Relaxed structures: Pb2Cd2S3Te

In Pb2Cd2S3Te, every Cd atom was replaced by Zn or Hg. Each began in the structure of Pb2Cd2S3Te, and the atoms and the lattice relaxed within its symmetry.

Pb2Cd2S3Te (R3m), unstable to distortion according to a learned potential, relaxed in HSE06 (VASP):
{"group": "R3m", "cell": {"a": 4.258, "c": 48.84}, "sites": [["Cd", "3a", 0, 0, 0.0075], ["Cd", "3a", 0, 0, 0.7416], ["Pb", "3a", 0, 0, 0.2602], ["Pb", "3a", 0, 0, 0.4876], ["S", "3a", 0, 0, 0.4227], ["S", "3a", 0, 0, 0.6872], ["S", "3a", 0, 0, 0.9528], ["Te", "3a", 0, 0, 0.1903]]}

Pb2Cd2S3Te (R3m), unstable to distortion according to a learned potential, relaxed in PBEsol (VASP):
{"group": "R3m", "cell": {"a": 4.21, "c": 48.126}, "sites": [["Cd", "3a", 0, 0, 0.2583], ["Cd", "3a", 0, 0, 0.9928], ["Pb", "3a", 0, 0, 0.513], ["Pb", "3a", 0, 0, 0.7406], ["S", "3a", 0, 0, 0.0471], ["S", "3a", 0, 0, 0.3124], ["S", "3a", 0, 0, 0.5766], ["Te", "3a", 0, 0, 0.8092]]}

Pb2Zn2S3Te (R3m), unstable to distortion according to a learned potential, relaxed in PBEsol (VASP):
{"group": "R3m", "cell": {"a": 3.927, "c": 48.09}, "sites": [["Pb", "3a", 0, 0, 0.2619], ["Pb", "3a", 0, 0, 0.4834], ["S", "3a", 0, 0, 0.4181], ["S", "3a", 0, 0, 0.6883], ["S", "3a", 0, 0, 0.9594], ["Te", "3a", 0, 0, 0.1905], ["Zn", "3a", 0, 0, 0.0097], ["Zn", "3a", 0, 0, 0.7386]]}

Pb2Hg2S3Te (R3m), unstable to distortion according to a learned potential, relaxed in PBEsol (VASP):
{"group": "R3m", "cell": {"a": 4.229, "c": 48.594}, "sites": [["Hg", "3a", 0, 0, 0.0076], ["Hg", "3a", 0, 0, 0.7424], ["Pb", "3a", 0, 0, 0.2594], ["Pb", "3a", 0, 0, 0.4874], ["S", "3a", 0, 0, 0.4233], ["S", "3a", 0, 0, 0.6874], ["S", "3a", 0, 0, 0.9521], ["Te", "3a", 0, 0, 0.1904]]}

Pb2Zn2S3Te (R3m), held on the lattice of Pb2Cd2S3Te, relaxed in HSE06 (VASP):
{"group": "R3m", "cell": {"a": 4.258, "c": 48.849}, "sites": [["Pb", "3a", 0, 0, 0.5136], ["Pb", "3a", 0, 0, 0.7346], ["S", "3a", 0, 0, 0.0415], ["S", "3a", 0, 0, 0.3134], ["S", "3a", 0, 0, 0.5846], ["Te", "3a", 0, 0, 0.8108], ["Zn", "3a", 0, 0, 0.2623], ["Zn", "3a", 0, 0, 0.9893]]}

Pb2Zn2S3Te (R3m), held on the lattice of Pb2Cd2S3Te, relaxed in PBEsol (VASP):
{"group": "R3m", "cell": {"a": 4.21, "c": 48.125}, "sites": [["Pb", "3a", 0, 0, 0.2645], ["Pb", "3a", 0, 0, 0.4856], ["S", "3a", 0, 0, 0.4161], ["S", "3a", 0, 0, 0.687], ["S", "3a", 0, 0, 0.9589], ["Te", "3a", 0, 0, 0.1896], ["Zn", "3a", 0, 0, 0.0103], ["Zn", "3a", 0, 0, 0.7379]]}

Pb2Zn2S3Te (R3m), held on the lattice of Pb2Cd2S3Te, relaxed in r2SCAN (VASP):
{"group": "R3m", "cell": {"a": 4.253, "c": 48.76}, "sites": [["Pb", "3a", 0, 0, 0.2656], ["Pb", "3a", 0, 0, 0.4859], ["S", "3a", 0, 0, 0.4151], ["S", "3a", 0, 0, 0.6868], ["S", "3a", 0, 0, 0.9593], ["Te", "3a", 0, 0, 0.1892], ["Zn", "3a", 0, 0, 0.0107], ["Zn", "3a", 0, 0, 0.7375]]}
